Relaxed structures: Pt2Cu3

In Pt2Cu3, one Pt atom in 12 was replaced by Co or Zn. All runs used one cell of 30 atoms, in which the atoms and the lattice relaxed.

Co substituting for Pt in Pt2Cu3 (C2/m), 1 in 12, spin-polarized, relaxed in r2SCAN:
30
Lattice="-0.0598 5.6583 -4.1952 -0.0598 -5.6583 -4.1952 -8.2475 0 -0.0063" pbc="T T T"
Cu -0.132 0 -8.374
Co -5.897 0 -7.564
Cu -7.51 -1.892 -6.709
Cu -3.458 0 -6.707
Cu -7.51 1.892 -6.709
Cu -5.039 -1.903 -5.904
Cu -0.898 0 -5.879
Cu -5.039 1.903 -5.904
Pt -6.658 0 -5.144
Pt -6.689 -3.837 -5.012
Pt -2.613 -1.885 -5.042
Pt -2.613 1.885 -5.042
Pt -6.689 3.837 -5.012
Cu -4.193 -3.804 -4.161
Cu -8.292 -1.886 -4.223
Cu -4.184 0 -4.196
Cu -8.292 1.886 -4.223
Cu -4.193 3.804 -4.161
Pt -5.78 -1.889 -3.364
Pt -5.78 1.889 -3.364
Pt -1.639 -3.766 -3.341
Pt -1.635 0 -3.345
Pt -1.639 3.766 -3.341
Cu -3.338 -1.885 -2.501
Cu -7.45 0 -2.531
Cu -3.338 1.885 -2.501
Cu -0.836 -1.882 -1.683
Cu -4.967 0 -1.695
Cu -0.836 1.882 -1.683
Pt -2.556 0 -0.838

Co substituting for Pt in Pt2Cu3 (C2/m), 1 in 12, spin-polarized, relaxed in PBEsol:
30
Lattice="-0.0487 5.6171 -4.1617 -0.0487 -5.6171 -4.1617 -8.2288 0 0.0154" pbc="T T T"
Cu -8.325 0 -8.278
Co -5.874 0 -7.479
Cu -3.446 0 -6.655
Cu -7.474 -1.883 -6.634
Cu -7.474 1.883 -6.634
Cu -5.021 -1.878 -5.855
Cu -5.021 1.878 -5.855
Cu -0.89 0 -5.83
Pt -6.64 0 -5.085
Pt -2.594 -1.875 -4.998
Pt -2.594 1.875 -4.998
Pt -6.645 -3.812 -4.946
Pt -6.645 3.812 -4.946
Cu -8.265 -1.873 -4.17
Cu -4.163 0 -4.157
Cu -8.265 1.873 -4.17
Cu -4.175 -3.782 -4.12
Cu -4.175 3.782 -4.12
Pt -1.633 -3.736 -3.309
Pt -5.762 -1.864 -3.323
Pt -1.631 0 -3.318
Pt -5.762 1.864 -3.323
Pt -1.633 3.736 -3.309
Cu -3.327 -1.869 -2.474
Cu -7.429 0 -2.49
Cu -3.327 1.869 -2.474
Cu -0.818 -1.866 -1.665
Cu -4.938 0 -1.655
Cu -0.818 1.866 -1.665
Pt -2.524 0 -0.826

Zn substituting for Pt in Pt2Cu3 (C2/m), 1 in 12, relaxed in r2SCAN:
30
Lattice="-0.0501 5.6595 -4.1959 -0.0501 -5.6595 -4.1959 -8.2674 0 0.0132" pbc="T T T"
Cu -0.12 0 -8.367
Zn -5.87 0 -7.552
Cu -7.52 -1.911 -6.677
Cu -3.43 0 -6.708
Cu -7.52 1.911 -6.677
Cu -5.038 -1.898 -5.889
Cu -0.889 0 -5.877
Cu -5.038 1.898 -5.889
Pt -6.683 0 -5.112
Pt -6.702 -3.839 -4.993
Pt -2.602 -1.881 -5.044
Pt -2.602 1.881 -5.044
Pt -6.702 3.839 -4.993
Cu -4.182 -3.79 -4.166
Cu -8.304 -1.886 -4.196
Cu -4.189 0 -4.196
Cu -8.304 1.886 -4.196
Cu -4.182 3.79 -4.166
Pt -1.633 -3.762 -3.34
Pt -5.78 -1.895 -3.349
Pt -1.636 0 -3.341
Pt -5.78 1.895 -3.349
Pt -1.633 3.762 -3.34
Cu -3.34 -1.888 -2.5
Cu -7.461 0 -2.514
Cu -3.34 1.888 -2.5
Cu -0.84 -1.878 -1.677
Cu -4.973 0 -1.702
Cu -0.84 1.878 -1.677
Pt -2.564 0 -0.836

Zn substituting for Pt in Pt2Cu3 (C2/m), 1 in 12, relaxed in PBEsol:
30
Lattice="-0.0527 5.6309 -4.1728 -0.0527 -5.6309 -4.1728 -8.23 0 0.0076" pbc="T T T"
Cu -0.12 0 -8.32
Zn -5.846 0 -7.513
Cu -3.417 0 -6.671
Cu -7.492 -1.899 -6.645
Cu -7.492 1.899 -6.645
Cu -5.017 -1.886 -5.861
Cu -5.017 1.886 -5.861
Cu -0.888 0 -5.847
Pt -6.657 0 -5.077
Pt -6.672 -3.813 -4.974
Pt -2.588 -1.872 -5.015
Pt -2.588 1.872 -5.015
Pt -6.672 3.813 -4.974
Cu -8.271 -1.877 -4.178
Cu -4.174 0 -4.175
Cu -8.271 1.877 -4.178
Cu -4.167 -3.771 -4.149
Cu -4.167 3.771 -4.149
Pt -1.635 -3.745 -3.325
Pt -5.76 -1.885 -3.336
Pt -1.638 0 -3.326
Pt -5.76 1.885 -3.336
Pt -1.635 3.745 -3.325
Cu -3.329 -1.878 -2.487
Cu -7.433 0 -2.502
Cu -3.329 1.878 -2.487
Cu -0.836 -1.87 -1.672
Cu -4.948 0 -1.693
Cu -0.836 1.87 -1.672
Pt -2.542 0 -0.833
